Hexagonal ScNi3Si2 from first principles

ScNi3Si2 was derived from YNi3Si2 (P6/mmm) by replacing Y by Sc.

We optimised the atoms and lattice with plane-wave r2SCAN in VASP, keeping the symmetry. We then ran RPA@r2SCAN (VASP) on the result. For comparison we relaxed it with PBEsol (GPAW) and the machine-learned potential MACE-MPA-0.

Computing times, on virtual CPUs of a shared Intel Xeon server
Method | k-points | One run
r2SCAN (VASP) | 9×9×11 | not given
PBEsol (GPAW) | 9×9×11 | 1.7 min on 4 CPUs
RPA@r2SCAN (VASP) | n/a | not given
MACE-MPA-0 | n/a | under 1 s on 1 CPU
One run is the wall time to compute the 6-atom cell from scratch, at fixed geometry with those k-points, plus any analysis of its bands, orbitals and charges, which differs between methods. The RPA's time for a cell covers about twenty starts of its program, on the primitive cell and several k-meshes, which count as one run.

The properties listed below are for a state with no moment on Ni. The RPA's numerical error is about 5 meV per atom in a crystal with a clear gap and 15 in one without, or at times three times that, so it doesn't resolve smaller differences. Its formation energies count from magnetic elements whose own energies can be 0.1 to 0.2 eV per atom off. The density of states is a broadened average over interpolated bands, and can be 20% or more from the value at the Fermi level itself.

The crystal is hexagonal (P6/mmm). Its primitive cell in POSCAR format:
ScNi3Si2
1.0
4.9884 0 0
-2.4942 4.3201 0
0 0 3.5904
Si Ni Sc
2 3 1
Direct
0.3333 0.6667 0
0.6667 0.3333 0
0.5 0 0.5
0.5 0.5 0.5
0 0.5 0.5
0 0 0

At 0 K, MACE-MPA-0 finds it unstable, with imaginary vibration in a supercell of 48 atoms (down to 52i cm⁻¹).

Method | Formation energy (eV/atom) | Volume per atom (Å³) | Bulk modulus (GPa) | Density of states at E_F (states/eV per atom)
r2SCAN | −0.714 | 12.90 | n/a | 0.71
PBEsol | −0.762 | 12.82 | n/a | 0.80
RPA@r2SCAN | −0.616 | n/a | n/a | n/a
MACE-MPA-0 | −0.698 | 13.21 | 145 | n/a

It has no band gap in r2SCAN, and the states at the Fermi level are mainly Ni d.